Relaxed structures: CoPtSi2

In CoPtSi2, one Pt atom in 8 was replaced by Ga, Pd or Ag. All runs used one cell of 32 atoms, in which the atoms and the lattice relaxed.

Ga substituting for Pt in CoPtSi2 (Pmn21), 1 in 8, relaxed in PBEsol:
32
Lattice="0 5.3008 -5.8418 0 -5.2686 -5.8132 -6.8476 5.2847 -0.0143" pbc="T T T"
Si -3.417 2.339 -11.184
Co -5.136 4.045 -10.476
Pt -1.647 1.293 -9.895
Si -0.104 -0.511 -9.248
Si -1.68 2.972 -8.29
Si -5.136 3.063 -8.303
Co -6.74 6.656 -7.653
Co -3.443 1.383 -7.595
Pt -3.395 4.059 -6.956
Pt -3.401 -1.248 -6.914
Pt -0.029 -1.226 -6.942
Pt -0.023 4.036 -6.928
Si -1.702 0.487 -6.382
Si -1.722 5.772 -6.396
Si -5.136 0.445 -6.314
Si -5.136 5.719 -6.302
Si -6.776 2.325 -5.404
Si -3.495 2.325 -5.404
Si -0.006 2.323 -5.357
Co -1.65 -1.344 -4.668
Co -5.136 3.935 -4.682
Co -1.774 3.94 -4.682
Pt -1.777 1.277 -4.068
Pt -5.136 6.591 -4.032
Ga -5.136 1.106 -3.829
Si -3.32 -0.527 -3.42
Si -6.843 4.893 -3.422
Si -3.429 4.893 -3.422
Si -1.744 2.956 -2.463
Si -5.136 3.089 -2.483
Co -3.532 1.355 -1.812
Co -6.828 6.651 -1.781

Pd substituting for Pt in CoPtSi2 (Pmn21), 1 in 8, relaxed in PBEsol:
32
Lattice="0 5.2506 -5.8757 0 -5.25 -5.8752 -6.8194 5.2503 -0.0002" pbc="T T T"
Si -3.403 2.276 -11.301
Co -5.115 3.91 -10.574
Pt -1.678 1.261 -9.949
Si -6.818 4.813 -9.317
Si -5.115 2.98 -8.369
Si -1.702 2.965 -8.368
Co -3.43 1.342 -7.628
Co -6.806 6.594 -7.631
Pt -3.404 -1.261 -7.006
Pt -0.009 -1.258 -7.01
Pt -3.4 3.992 -7.01
Pt -0.006 3.989 -7.006
Si -1.708 0.44 -6.383
Si -5.115 5.679 -6.372
Si -1.701 5.69 -6.383
Si -5.115 0.414 -6.348
Si -6.793 2.293 -5.423
Si -3.436 2.293 -5.423
Si -0.007 2.276 -5.425
Co -1.702 -1.34 -4.696
Co -5.115 3.902 -4.702
Co -1.708 3.911 -4.696
Pt -1.731 1.261 -4.074
Pt -5.115 6.509 -4.067
Pd -5.115 1.251 -4.046
Si -3.411 -0.437 -3.441
Si -0.003 -0.426 -3.437
Si -3.406 4.825 -3.437
Si -5.115 2.971 -2.495
Si -1.708 2.965 -2.493
Co -3.423 1.343 -1.755
Co -6.799 6.592 -1.753

Ag substituting for Pt in CoPtSi2 (Pmn21), 1 in 8, relaxed in PBEsol:
32
Lattice="0 5.2711 -5.8714 0 -5.2634 -5.8645 -6.8473 5.2672 -0.0034" pbc="T T T"
Si -3.416 2.291 -11.273
Co -5.135 3.948 -10.574
Pt -1.666 1.265 -9.939
Si -0.043 -0.482 -9.313
Si -5.135 3.013 -8.366
Si -1.697 2.965 -8.358
Co -3.449 1.354 -7.625
Co -6.815 6.625 -7.622
Pt -3.389 -1.257 -6.977
Pt -0.017 -1.246 -7.009
Pt -3.407 4.022 -7.013
Pt -0.035 4.01 -6.98
Si -5.135 0.393 -6.381
Si -1.706 0.46 -6.389
Si -5.135 5.698 -6.356
Si -1.718 5.727 -6.392
Si -6.842 2.321 -5.446
Si -3.429 2.321 -5.445
Si -0.008 2.287 -5.405
Co -1.683 -1.346 -4.701
Co -5.135 3.9 -4.704
Co -1.741 3.921 -4.705
Pt -1.758 1.261 -4.071
Pt -5.135 6.534 -4.052
Ag -5.135 1.238 -3.975
Si -3.381 -0.486 -3.445
Si -0.001 -0.42 -3.432
Si -3.423 4.848 -3.436
Si -1.727 2.961 -2.49
Si -5.135 3.038 -2.442
Co -3.456 1.354 -1.751
Co -6.822 6.617 -1.76
